Cubic Hg3PtSn8 from first principles

This crystal was derived from ZnSn2 (Fm-3m) by replacing 25% of the Zn by Cd in an ordered pattern, then replacing Cd by Pt, then replacing Zn by Hg.

How was it computed?
r2SCAN: meta-GGA DFT (our DFT code), gave the structure
HSE06: hybrid DFT (our DFT code), relaxed for itself
PBEsol: plane-wave DFT (our DFT code), relaxed for itself
SevenNet-l3i5: machine-learned potential, relaxed for itself

Computing times, on virtual CPUs of a shared AMD EPYC server
Method | k-points | One run
r2SCAN (our DFT code) | 5×5×5 | 38 s on 1 CPU
PBEsol (our DFT code) | 5×5×5 | 19 s on 1 CPU
MS1 (VASP) | 5×5×5 | not given
r2SCAN+SOC (our DFT code) | 5×5×5 | 39 s on 2 CPUs
HSE06 (our DFT code) | 5×5×5 | 32 s on 8 CPUs
SevenNet-l3i5 | n/a | under 1 s on 1 CPU
One run is the wall time to compute the 12-atom cell from scratch, at fixed geometry with those k-points, plus any analysis of its bands, orbitals and charges, which differs between methods.

HSE06 tends to make a metal's bands too wide and its moments too large, so a GGA is often nearer to measurement. The density of states is a broadened average over interpolated bands, and can be 20% or more from the value at the Fermi level itself.

Where are the atoms?
{"space_group": "Pm-3m (No. 221)", "abc_angstrom": [6.911, 6.911, 6.911], "angles": [90, 90, 90], "sites": [["Pt", "1a", 0, 0, 0], ["Hg", "3c", 0, 0.5, 0.5], ["Sn", "8g", 0.2367, 0.2367, 0.2367]]}

What does the calculation predict?
Property | r2SCAN | HSE06 | PBEsol | SevenNet-l3i5
Formation energy (eV/atom) | 0.093 | 0.043 | −0.043 | −0.045
Volume per atom (Å³) | 27.50 | 27.44 | 26.71 | 29.49
Bulk modulus (GPa) | n/a | n/a | 58 | n/a
Density of states within 0.4 eV of E_F (states/eV per atom) | 0.54 | 0.50 | 0.55 | n/a
Highest phonon at Γ (cm⁻¹) | 128 | 130 | 135 | 147

It has no band gap in r2SCAN. It has none in HSE06 either. With 6×6×6 k-points in place of 5×5×5, r2SCAN gives a density of states within 0.4 eV of E_F of 0.46 states/eV per atom.

What is known of its stability?
At 0 K, r2SCAN finds no imaginary vibration at the zone centre, though HSE06 finds almost no stiffness against one strain. In r2SCAN it is unstable against its elements.